Relaxed structures: Ba2Hf3O8

Films of Ba2Hf3O8 with (110) faces were cut to different thicknesses. Each has the bulk's composition, and bare surfaces. Indices refer to the conventional cell of the ordered crystal (C2/m). The in-plane lattice was held at the bulk's, and all atoms relaxed.

The (110) surface of Ba2Hf3O8 (C2/m), 5.7 Å film, relaxed in r2SCAN (VASP):
13
Lattice="5.5022 -0.0065 0 -2.1685 6.7321 0 0 0 17.5386" pbc="T T F"
O -0.066 6.256 6.741
Ba -0.177 0.7 6.995
O -1.046 3.317 7.022
Hf 0.43 4.603 7.504
O 2.32 5.194 8.076
O 1.537 2.536 8.204
Hf 3.337 3.518 8.769
O -0.364 4.507 9.334
O 4.355 1.842 9.463
Hf 0.743 2.44 10.035
O 2.218 3.726 10.516
Ba 1.349 6.343 10.544
O 1.239 0.787 10.798

The (110) surface of Ba2Hf3O8 (C2/m), 5.7 Å film, relaxed in PBEsol (VASP):
13
Lattice="5.4807 0.0001 0 -2.1521 6.6725 0 0 0 17.5386" pbc="T T F"
O -0.087 6.213 6.747
Ba -0.168 0.7 7.023
O -1.04 3.272 7.026
Hf 0.431 4.563 7.503
O 2.313 5.17 8.078
O 1.533 2.508 8.206
Hf 3.329 3.492 8.769
O -0.357 4.477 9.332
O 4.344 1.815 9.461
Hf 0.745 2.422 10.036
O 2.217 3.713 10.513
Ba 1.344 6.284 10.515
O 1.263 0.771 10.791

The (110) surface of Ba2Hf3O8 (C2/m), 11.4 Å film, relaxed in r2SCAN (VASP):
26
Lattice="5.5022 -0.0065 0 -2.1685 6.7321 0 0 0 23.2244" pbc="T T F"
O -0.054 6.289 6.85
O -1.047 3.322 6.949
Ba -0.138 0.727 7.019
Hf 0.416 4.583 7.51
O 2.337 5.149 7.979
O 1.469 2.56 8.252
Hf 3.261 3.439 8.64
O -0.389 4.462 9.348
O 4.386 1.829 9.37
Hf 0.583 2.638 10.226
Ba 1.238 6.434 10.418
O 2.296 3.768 10.464
O 1.174 0.884 11.057
O 0.003 2.951 12.167
O 4.383 0.061 12.76
Ba 3.272 4.127 12.806
Hf 0.594 1.198 12.999
O 2.293 2 13.854
O -0.603 6.106 13.876
Hf 3.418 0.391 14.585
O -0.292 1.275 14.972
O 2.173 5.412 15.245
Hf -1.408 5.984 15.714
Ba 1.314 3.109 16.205
O 2.223 0.514 16.276
O -0.938 4.279 16.375

The (110) surface of Ba2Hf3O8 (C2/m), 11.4 Å film, relaxed in PBEsol (VASP):
26
Lattice="5.4807 0.0001 0 -2.1521 6.6725 0 0 0 23.2244" pbc="T T F"
O -0.071 6.264 6.865
O -1.045 3.298 6.964
Ba -0.137 0.743 7.051
Hf 0.415 4.561 7.526
O 2.33 5.143 8.001
O 1.459 2.552 8.261
Hf 3.249 3.428 8.651
O 4.373 1.815 9.374
O -0.387 4.445 9.362
Hf 0.582 2.627 10.233
Ba 1.248 6.385 10.417
O 2.29 3.762 10.478
O 1.187 0.876 11.057
O -0.011 2.929 12.168
O 4.367 0.042 12.746
Ba 3.257 4.092 12.807
Hf 0.595 1.178 12.991
O 2.284 1.99 13.85
O -0.589 6.032 13.862
Hf 3.408 0.376 14.573
O -0.283 1.253 14.963
O 2.175 5.334 15.224
Hf -1.391 5.916 15.698
Ba 1.313 3.061 16.174
O 2.221 0.507 16.26
O -0.905 4.213 16.359

The (110) surface of Ba2Hf3O8 (C2/m), 17.1 Å film, relaxed in r2SCAN (VASP):
39
Lattice="5.5022 -0.0065 0 -2.1685 6.7321 0 0 0 28.9101" pbc="T T F"
O -0.049 6.266 6.838
O -1.042 3.296 6.926
Ba -0.129 0.707 6.997
Hf 0.42 4.555 7.486
O 2.343 5.123 7.946
O 1.476 2.535 8.24
Hf 3.264 3.418 8.624
O 4.397 1.814 9.348
O -0.383 4.441 9.326
Hf 0.588 2.625 10.218
O 2.3 3.755 10.447
Ba 1.236 6.421 10.354
O 1.172 0.86 11.039
O 0.002 2.927 12.16
O 4.38 0.032 12.687
Ba 3.296 4.152 12.804
Hf 0.59 1.157 12.974
O 2.304 1.971 13.768
O -0.647 6.118 13.937
Hf 3.341 0.311 14.455
O -0.341 1.243 14.973
O 2.209 5.382 15.142
Hf -1.579 6.203 15.936
Ba 1.218 3.202 16.107
O 2.302 0.589 16.223
O -0.99 4.433 16.75
O 3.342 6.493 17.871
O 2.214 3.599 18.464
Ba 3.278 0.932 18.556
Hf 3.926 4.729 18.692
O -0.606 2.92 19.584
O 0.117 5.539 19.562
Hf 1.249 3.936 20.287
O 3.038 4.819 20.67
O 2.17 2.231 20.965
Hf 4.094 2.799 21.424
Ba -0.859 6.653 21.913
O 0.054 4.064 21.984
O 4.563 1.088 22.072

The (110) surface of Ba2Hf3O8 (C2/m), 17.1 Å film, relaxed in PBEsol (VASP):
39
Lattice="5.4807 0.0001 0 -2.1521 6.6725 0 0 0 28.9101" pbc="T T F"
O -0.071 6.272 6.873
O -1.049 3.305 6.961
Ba -0.134 0.755 7.05
Hf 0.412 4.564 7.522
O 2.328 5.151 7.992
O 1.458 2.559 8.266
Hf 3.245 3.439 8.654
O 4.375 1.832 9.371
O -0.389 4.454 9.359
Hf 0.58 2.641 10.244
Ba 1.239 6.399 10.371
O 2.286 3.778 10.478
O 1.179 0.879 11.053
O -0.012 2.929 12.181
O 4.364 0.035 12.687
Ba 3.277 4.136 12.817
Hf 0.588 1.159 12.983
O 2.296 1.979 13.783
O -0.639 6.062 13.932
Hf 3.329 0.312 14.455
O -0.337 1.234 14.978
O 2.209 5.318 15.127
Hf -1.564 6.138 15.927
Ba 1.228 3.161 16.094
O 2.293 0.59 16.223
O -0.964 4.368 16.729
O 3.326 6.417 17.857
O 2.219 3.519 18.432
Ba 3.266 0.898 18.539
Hf 3.925 4.656 18.666
O 0.13 5.465 19.539
O -0.587 2.843 19.551
Hf 1.26 3.858 20.256
O 3.047 4.738 20.644
O 2.176 2.146 20.918
Hf 4.093 2.733 21.388
O 0.073 3.992 21.949
Ba -0.842 6.542 21.86
O 4.576 1.025 22.037
